Crystal record: Hf2RhCu3Al2 (P3m1)

Hf2RhCu3Al2 was modelled from Hf2CoCu3Al2 (P3m1) by replacing Co by Rh.

Structure relaxed by r2SCAN in our DFT code. Also run on that structure: the hybrid HISS (our DFT code) and BLYP (VASP). Relaxed separately: the machine-learned potential PET-OMat-S.

Computing times, on virtual CPUs of a shared Intel Xeon server
Method | k-points | One run
r2SCAN (our DFT code) | 11×11×5 | 2.7 min on 2 CPUs
r2SCAN (VASP) | 11×11×5 | not given
BLYP (VASP) | 11×11×5 | not given
MS-PBEl (VASP) | 11×11×5 | not given
r2SCAN+rVV10 (our DFT code) | 11×11×5 | 3.3 min on 1 CPU
HSE06 (our DFT code) | 9×9×4 | 2.5 min on 8 CPUs
HISS (our DFT code) | 9×9×4 | 4.8 min on 8 CPUs
PET-OMat-S | n/a | under 1 s on 1 CPU
One run is the wall time to compute the 8-atom cell from scratch, at fixed geometry with those k-points, plus any analysis of its bands, orbitals and charges, which differs between methods.

HISS tends to make a metal's bands too wide and its moments too large, so a GGA is often nearer to measurement. HISS is a doubly range-separated hybrid on PBE, with exact exchange only at middle range. The density of states is a broadened average over interpolated bands, and can be 20% or more from the value at the Fermi level itself.

data_Hf2RhCu3Al2
_symmetry_space_group_name_H-M 'P3m1'
_symmetry_Int_Tables_number 156
_cell_length_a 4.185
_cell_length_b 4.185
_cell_length_c 8.114
_cell_angle_alpha 90
_cell_angle_beta 90
_cell_angle_gamma 120
loop_
_atom_site_label
_atom_site_fract_x
_atom_site_fract_y
_atom_site_fract_z
Al1 0.6667 0.3333 0.2451
Al2 0.6667 0.3333 0.7574
Rh1 0 0 0.3288
Cu1 0 0 0.6619
Cu2 0.3333 0.6667 0.1519
Cu3 0.3333 0.6667 0.832
Hf1 0 0 0.993
Hf2 0.3333 0.6667 0.491

Property | Method and value
Formation energy (eV/atom) | r2SCAN gives −0.518, PET-OMat-S gives −0.481
Volume per atom (Å³) | r2SCAN gives 15.39, PET-OMat-S gives 15.60
Bulk modulus (GPa) | PET-OMat-S gives 137
Density of states at E_F (states/eV per atom) | r2SCAN gives 0.46, HISS gives 0.38, BLYP gives 0.53

It has no band gap in r2SCAN. It has none in HSE06 or HISS either.

At 0 K, PET-OMat-S finds no imaginary vibration in a supercell of 32 atoms.